Relaxed structures: InGa4As5

In InGa4As5, every As atom was replaced by N, P or Sb. Each began in the structure of InGa4As5, and the atoms and the lattice relaxed within its symmetry.

InGa4As5 (R3m), relaxed in r2SCAN:
{"group": "R3m", "cell": {"a": 4.068, "c": 49.968}, "sites": [["As", "3a", 0, 0, 0.1484], ["As", "3a", 0, 0, 0.3516], ["As", "3a", 0, 0, 0.5468], ["As", "3a", 0, 0, 0.75], ["As", "3a", 0, 0, 0.9536], ["Ga", "3a", 0, 0, 0.0024], ["Ga", "3a", 0, 0, 0.1976], ["Ga", "3a", 0, 0, 0.4008], ["Ga", "3a", 0, 0, 0.7992], ["In", "3a", 0, 0, 0.5996]]}

InGa4N5 (R3m), relaxed in r2SCAN:
{"group": "R3m", "cell": {"a": 3.246, "c": 40.045}, "sites": [["Ga", "3a", 0, 0, 0.0033], ["Ga", "3a", 0, 0, 0.1963], ["Ga", "3a", 0, 0, 0.401], ["Ga", "3a", 0, 0, 0.7986], ["In", "3a", 0, 0, 0.5996], ["N", "3a", 0, 0, 0.1478], ["N", "3a", 0, 0, 0.3524], ["N", "3a", 0, 0, 0.5454], ["N", "3a", 0, 0, 0.7501], ["N", "3a", 0, 0, 0.9554]]}

InGa4N5 (R3m), relaxed in PBEsol:
{"group": "R3m", "cell": {"a": 3.245, "c": 40.018}, "sites": [["Ga", "3a", 0, 0, 0.0033], ["Ga", "3a", 0, 0, 0.1964], ["Ga", "3a", 0, 0, 0.401], ["Ga", "3a", 0, 0, 0.7987], ["In", "3a", 0, 0, 0.5995], ["N", "3a", 0, 0, 0.1478], ["N", "3a", 0, 0, 0.3524], ["N", "3a", 0, 0, 0.5454], ["N", "3a", 0, 0, 0.7501], ["N", "3a", 0, 0, 0.9554]]}

InGa4P5 (R3m), relaxed in r2SCAN:
{"group": "R3m", "cell": {"a": 3.916, "c": 48.148}, "sites": [["Ga", "3a", 0, 0, 0.2009], ["Ga", "3a", 0, 0, 0.5992], ["Ga", "3a", 0, 0, 0.8026], ["Ga", "3a", 0, 0, 0.9974], ["In", "3a", 0, 0, 0.4005], ["P", "3a", 0, 0, 0.0462], ["P", "3a", 0, 0, 0.25], ["P", "3a", 0, 0, 0.4534], ["P", "3a", 0, 0, 0.6482], ["P", "3a", 0, 0, 0.8517]]}

InGa4Sb5 (R3m), relaxed in r2SCAN:
{"group": "R3m", "cell": {"a": 4.398, "c": 53.9}, "sites": [["Ga", "3a", 0, 0, 0.0022], ["Ga", "3a", 0, 0, 0.1979], ["Ga", "3a", 0, 0, 0.4007], ["Ga", "3a", 0, 0, 0.7993], ["In", "3a", 0, 0, 0.5996], ["Sb", "3a", 0, 0, 0.1486], ["Sb", "3a", 0, 0, 0.3514], ["Sb", "3a", 0, 0, 0.5472], ["Sb", "3a", 0, 0, 0.75], ["Sb", "3a", 0, 0, 0.9531]]}

InGa4P5 (R3m), held on the lattice of InGa4As5, relaxed in r2SCAN:
{"group": "R3m", "cell": {"a": 4.068, "c": 49.968}, "sites": [["Ga", "3a", 0, 0, 0.0023], ["Ga", "3a", 0, 0, 0.1974], ["Ga", "3a", 0, 0, 0.4007], ["Ga", "3a", 0, 0, 0.799], ["In", "3a", 0, 0, 0.6], ["P", "3a", 0, 0, 0.1484], ["P", "3a", 0, 0, 0.3517], ["P", "3a", 0, 0, 0.5469], ["P", "3a", 0, 0, 0.75], ["P", "3a", 0, 0, 0.9535]]}

InGa4P5 (R3m), held on the lattice of InGa4As5, relaxed in PBEsol:
{"group": "R3m", "cell": {"a": 4.061, "c": 49.864}, "sites": [["Ga", "3a", 0, 0, 0.2009], ["Ga", "3a", 0, 0, 0.5993], ["Ga", "3a", 0, 0, 0.8025], ["Ga", "3a", 0, 0, 0.9977], ["In", "3a", 0, 0, 0.4], ["P", "3a", 0, 0, 0.0466], ["P", "3a", 0, 0, 0.25], ["P", "3a", 0, 0, 0.4531], ["P", "3a", 0, 0, 0.6484], ["P", "3a", 0, 0, 0.8516]]}
